Relaxed structures: Nb2CN

The amount of Ta in Nb2CN was varied, by putting it in place of one Nb atom (site 1 of 6) in cells of 36 and 12 atoms. In each cell the atoms and the lattice relaxed.

Nb2CN (P3m1), relaxed in r2SCAN (VASP):
{"group": "P3m1", "cell": {"a": 3.033, "c": 16.444}, "sites": [["C", "1a", 0, 0, 0.168], ["C", "1a", 0, 0, 0.4998], ["C", "1a", 0, 0, 0.9988], ["N", "1a", 0, 0, 0.3333], ["N", "1a", 0, 0, 0.6682], ["N", "1a", 0, 0, 0.8318], ["Nb", "1b", "1/3", "2/3", 0.0835], ["Nb", "1b", "1/3", "2/3", 0.4182], ["Nb", "1b", "1/3", "2/3", 0.7502], ["Nb", "1c", "2/3", "1/3", 0.2472], ["Nb", "1c", "2/3", "1/3", 0.5808], ["Nb", "1c", "2/3", "1/3", 0.9202]]}

Nb2CN (P3m1), relaxed in PBE (VASP):
{"group": "P3m1", "cell": {"a": 3.041, "c": 16.43}, "sites": [["C", "1a", 0, 0, 0.1679], ["C", "1a", 0, 0, 0.4998], ["C", "1a", 0, 0, 0.9988], ["N", "1a", 0, 0, 0.3333], ["N", "1a", 0, 0, 0.6683], ["N", "1a", 0, 0, 0.8317], ["Nb", "1b", "1/3", "2/3", 0.0834], ["Nb", "1b", "1/3", "2/3", 0.4182], ["Nb", "1b", "1/3", "2/3", 0.7502], ["Nb", "1c", "2/3", "1/3", 0.2473], ["Nb", "1c", "2/3", "1/3", 0.5809], ["Nb", "1c", "2/3", "1/3", 0.92]]}

Ta substituting for Nb (site 1 of 6) in Nb2CN (P3m1), 5.56% Ta, relaxed in r2SCAN (VASP):
{"group": "P31m", "cell": {"a": 5.253, "c": 16.444}, "sites": [["C", "3c", 0, 0.6669, 0.0011], ["C", "3c", 0, 0.6669, 0.5002], ["C", "3c", 0, 0.6674, 0.8319], ["N", "3c", 0, 0.6666, 0.1683], ["N", "3c", 0, 0.6667, 0.3317], ["N", "3c", 0, 0.6697, 0.6669], ["Nb", "1a", 0, 0, 0.0798], ["Nb", "1a", 0, 0, 0.4193], ["Nb", "2b", "1/3", "2/3", 0.0799], ["Nb", "2b", "1/3", "2/3", 0.4191], ["Nb", "2b", "1/3", "2/3", 0.7527], ["Nb", "3c", 0, 0.3334, 0.2498], ["Nb", "3c", 0, 0.3339, 0.5817], ["Nb", "3c", 0, 0.3342, 0.9166], ["Ta", "1a", 0, 0, 0.753]]}

Ta substituting for Nb (site 1 of 6) in Nb2CN (P3m1), 5.56% Ta, relaxed in PBE (VASP):
{"group": "P31m", "cell": {"a": 5.267, "c": 16.43}, "sites": [["C", "3c", 0, 0.3329, 0.168], ["C", "3c", 0, 0.3331, 0.4998], ["C", "3c", 0, 0.3331, 0.9989], ["N", "3c", 0, 0.3308, 0.3332], ["N", "3c", 0, 0.3333, 0.6684], ["N", "3c", 0, 0.3334, 0.8316], ["Nb", "1a", 0, 0, 0.5809], ["Nb", "1a", 0, 0, 0.92], ["Nb", "2b", "1/3", "2/3", 0.2474], ["Nb", "2b", "1/3", "2/3", 0.581], ["Nb", "2b", "1/3", "2/3", 0.92], ["Nb", "3c", 0, 0.666, 0.0833], ["Nb", "3c", 0, 0.6661, 0.4183], ["Nb", "3c", 0, 0.6666, 0.7502], ["Ta", "1a", 0, 0, 0.2472]]}

Ta substituting for Nb (site 1 of 6) in Nb2CN (P3m1), 16.7% Ta, relaxed in r2SCAN (VASP):
12
Lattice="3.0315 0 0 -1.5157 2.6253 0 0 0 16.4551" pbc="T T T"
Nb 0 1.75 1.371
C 0 0 2.772
Ta 1.516 0.875 4.065
N 0 0 5.473
Nb 0 1.75 6.886
C 0 0 8.223
Nb 1.516 0.875 9.56
N 0 0 10.997
Nb 0 1.75 12.345
N 0 0 13.687
Nb 1.516 0.875 15.14
C 0 0 16.439

Ta substituting for Nb (site 1 of 6) in Nb2CN (P3m1), 16.7% Ta, relaxed in PBE (VASP):
12
Lattice="3.0402 0 0 -1.5201 2.6329 0 0 0 16.4456" pbc="T T T"
Nb 0 1.755 1.367
C 0 0 2.765
Ta 1.52 0.878 4.065
N 0 0 5.473
Nb 0 1.755 6.884
C 0 0 8.221
Nb 1.52 0.878 9.558
N 0 0 10.993
Nb 0 1.755 12.338
N 0 0 13.678
Nb 1.52 0.878 15.127
C 0 0 16.428
